Tetragonal LiBa4TaNb2O12 from first principles

LiBa4TaNb2O12 was derived from LiSr4Ta3O12 (Im-3m) by replacing 66.7% of the Ta by Nb in an ordered pattern, then replacing Sr by Ba.

Structure relaxed by HSE06 in the program VASP. Relaxed separately: r2SCAN (VASP) and the machine-learned potential MACE-MPA-0.

Computing times, on virtual CPUs of a shared Intel Xeon server
Method | k-points | One run
HSE06 (VASP) | 2×2×2 | 8.9 min on 16 CPUs
r2SCAN (VASP) | 4×4×4 | 6.8 min on 2 CPUs
MS1 (VASP) | 4×4×4 | 11 min on 2 CPUs
mBJ (VASP) | 4×4×4 | 42 min on 2 CPUs
MN15 (VASP) | 2×2×2 | 6.3 min on 12 CPUs
G0W0@r2SCAN (VASP) | 2×2×2 | 17 min on 16 CPUs
evGW@r2SCAN (VASP) | 2×2×2 | 21 min on 16 CPUs
MACE-MPA-0 | n/a | 1 s on 1 CPU
One run is the wall time to compute the 20-atom cell from scratch, at fixed geometry with those k-points, plus any analysis of its bands, orbitals and charges, which differs between methods. Semilocal runs correct the energies, forces and stresses of HSE06 (VASP) for a coarse k-mesh, and a single run's time leaves them out.

A machine-learned potential finds that this structure, once disturbed, distorts and gains at least 7 meV per atom. The HSE06 k-mesh is coarse, which can put its gap about 0.1 eV off.

{"space_group": "I4/mmm (No. 139)", "abc_angstrom": [8.195, 8.195, 8.213], "angles": [90, 90, 90], "sites": [["Li", "2a", 0, 0, 0], ["O", "4d", 0, 0.5, 0.25], ["O", "8j", 0, 0.2495, 0.5], ["O", "4e", 0, 0, 0.2674], ["O", "8i", 0, 0.2695, 0], ["Ba", "8f", 0.25, 0.25, 0.25], ["Ta", "2b", 0, 0, 0.5], ["Nb", "4c", 0, 0.5, 0]]}

Band gap (eV): HSE06 gives 4.09, r2SCAN gives 2.94
Formation energy (eV/atom): HSE06 gives −3.010, r2SCAN gives −3.191, MACE-MPA-0 gives −2.964
Volume per atom (Å³): HSE06 gives 13.79, r2SCAN gives 13.90, MACE-MPA-0 gives 14.49
Bulk modulus (GPa): MACE-MPA-0 gives 115

In HSE06 the gap is indirect; the conduction edge is mainly Nb d. evGW@r2SCAN tends to overestimate gaps. The self-consistent evGW@r2SCAN in the program VASP gives a band gap of 4.72 eV. MN15 typically makes a semiconductor's gap 1.1 eV too wide. The hybrid MN15 in the program VASP disagrees on the band gap, giving 5.94 eV.

At 0 K, MACE-MPA-0 finds it unstable, with imaginary vibration at the zone centre (down to 167i cm⁻¹).